Computed properties of LiVIrAl (F-43m)

This crystal was modelled from LiTaIrAl (F-43m) by replacing Ta by V.

How was it computed?
Structure relaxed by r2SCAN in our DFT code. Also run on that structure: RPA@r2SCAN (VASP). Relaxed separately: the hybrid HSE06 (VASP) and PBEsol (our DFT code).

Computing times, on virtual CPUs of a shared Intel Xeon server
Method | k-points | One run
r2SCAN (our DFT code) | 8×8×8 | 17 s on 1 CPU
r2SCAN (GPAW) | 8×8×8 | not given
PBEsol (our DFT code) | 8×8×8 | 15 s on 1 CPU
SCAN+rVV10 (VASP) | 8×8×8 | not given
MS2 (GPAW) | 8×8×8 | not given
HISS (our DFT code) | 4×4×4 | 24 s on 1 CPU
HSE06 (VASP) | 4×4×4 | not given
RPA@r2SCAN (VASP) | n/a | not given
PBEsol+DMFT (w2dynamics) | 18×18×18 | not given
One run is the wall time to compute the 4-atom cell from scratch, at fixed geometry with those k-points, plus any analysis of its bands, orbitals and charges, which differs between methods. Semilocal runs correct the energies, forces and stresses of HISS (our DFT code) and HSE06 (VASP) for a coarse k-mesh, and a single run's time leaves them out. The RPA's time for a cell covers about twenty starts of its program, on the primitive cell and several k-meshes, which count as one run. DMFT's k-points and times are for primitive cells, which can have fewer atoms, and one run covers its bands and all the iterations of its loop.

Spin-orbit coupling is left out of the properties listed below, though the crystal holds Ir. The RPA's numerical error is about 5 meV per atom in a crystal with a clear gap and 15 in one without, or at times three times that, so it doesn't resolve smaller differences. The HSE06 k-mesh is coarse, which can put its gap about 0.1 eV off.

Where are the atoms?
data_LiVIrAl
_symmetry_space_group_name_H-M 'F-43m'
_symmetry_Int_Tables_number 216
_cell_length_a 5.949
_cell_length_b 5.949
_cell_length_c 5.949
_cell_angle_alpha 90
_cell_angle_beta 90
_cell_angle_gamma 90
loop_
_atom_site_label
_atom_site_fract_x
_atom_site_fract_y
_atom_site_fract_z
Li1 0 0 0
Al1 0.25 0.25 0.75
V1 0.25 0.25 0.25
Ir1 0 0 0.5

What does the calculation predict?
Property | Method and value
Band gap (eV) | r2SCAN gives 0.09, HSE06 gives 0.74, PBEsol gives 0.00
Formation energy (eV/atom) | r2SCAN gives −0.671, HSE06 gives −0.743, PBEsol gives −0.580, RPA@r2SCAN gives −0.616
Volume per atom (Å³) | r2SCAN gives 13.16, HSE06 gives 13.01, PBEsol gives 13.00
Bulk modulus (GPa) | PBEsol gives 177
Harmonic-mean electron mass (m_e) | HSE06 gives 0.576
Harmonic-mean hole mass (m_e) | HSE06 gives 0.31
Shear modulus (GPa) | PBEsol gives 99
Debye temperature from elasticity (K) | PBEsol gives 470

The hybrid HISS in our DFT code disagrees on the harmonic-mean electron mass, giving 1.198 m_e. Dynamical mean-field theory (PBEsol+DMFT in w2dynamics; U = 4.9 eV and J = 0.64 eV on V d) describes the paramagnet at 600 K. Such results depend on U and J. The paramagnet is a Fermi liquid. It has a mass enhancement of 1.2 and no large unscreened d moment.

What is known of its stability?
At 0 K, PBEsol finds no imaginary vibration at the zone centre.